Relaxed structures: WMoTe4

The amount of Br in a sheet of WMoTe4 was varied, by putting it in place of one Te atom (next to 2 Mo and 1 W) in cells of 36, 24 and 12 atoms. In each cell the atoms and the in-plane lattice relaxed.

Br substituting for Te (next to 2 Mo and 1 W) in a sheet of WMoTe4, 4.17% Br, relaxed in PBEsol:
36
Lattice="0 -12.1135 0 10.482 6.0567 0 0 0 16.6966" pbc="T T F"
Te 0 -8.075 6.527
Te 1.752 -5.06 6.528
Te 8.74 -5.052 6.531
Te 5.242 -5.046 6.547
Te 1.742 1.005 6.531
Te 5.24 1.011 6.547
Te 8.73 0.997 6.528
Te 3.493 -8.066 6.558
Te 0 -2.027 6.578
Te 3.494 -2.02 6.576
Te 6.989 -2.009 6.558
Te 6.988 4.037 6.576
W 0 -10.119 8.337
Mo 1.746 -7.041 8.343
Mo 8.736 -0.984 8.343
W 3.476 -10.101 8.352
Mo 5.23 -7.041 8.361
Mo 8.739 -7.032 8.361
W 0 -4.092 8.351
W 3.483 -4.071 8.363
W 7.006 -4.044 8.352
Mo 1.743 -0.975 8.361
Mo 5.252 -0.984 8.361
W 6.999 1.986 8.363
Br 0 -8.086 9.932
Te 3.489 -8.069 10.148
Te 0 -2.037 10.139
Te 3.494 -2.019 10.146
Te 6.993 -2.012 10.148
Te 6.989 4.038 10.146
Te 1.74 -11.098 10.174
Te 1.745 -5.062 10.18
Te 5.252 -5.04 10.169
Te 8.742 -5.042 10.174
Te 5.23 1.016 10.169
Te 8.737 0.995 10.18

Br substituting for Te (next to 2 Mo and 1 W) in a sheet of WMoTe4, 6.25% Br, spin-polarized, relaxed in PBEsol:
24
Lattice="6.9706 6.0265 0 -6.9706 6.0265 0 0 0 16.6966" pbc="T T F"
Te 0 4.003 6.47
Te -5.241 7.033 6.536
Te -1.748 7.016 6.544
Te 1.748 7.016 6.544
Te 5.241 7.033 6.536
Te 0 10.04 6.533
Te -3.483 4.042 6.585
Te 3.483 4.042 6.585
W 0 2.033 8.348
Mo -1.667 5.012 8.344
Mo 1.667 5.012 8.344
Mo -5.277 5.046 8.366
Mo 5.277 5.046 8.366
W -3.502 8.014 8.358
W 0 8.024 8.352
W 3.502 8.014 8.358
Br 0 3.985 10.033
Te -3.477 4.036 10.133
Te 3.477 4.036 10.133
Te -5.241 7.041 10.182
Te -1.742 7.022 10.168
Te 1.742 7.022 10.168
Te 5.241 7.041 10.182
Te 0 10.022 10.192

Br substituting for Te (next to 2 Mo and 1 W) in a sheet of WMoTe4, 12.5% Br, relaxed in PBEsol:
12
Lattice="-3.4616 5.9871 0 -3.4616 -5.9871 0 0 0 16.6966" pbc="T T F"
Te -3.462 -1.99 6.274
Te -5.247 0.961 6.624
Te -1.676 0.961 6.624
Te -3.462 4.058 6.611
W -3.462 2.009 8.35
W -3.462 -3.711 8.353
Mo -4.96 -1.148 8.358
Mo -1.963 -1.148 8.358
Te -5.227 0.977 10.109
Te -1.696 0.977 10.109
Te -3.462 4.031 10.125
Br -3.462 -1.996 10.283
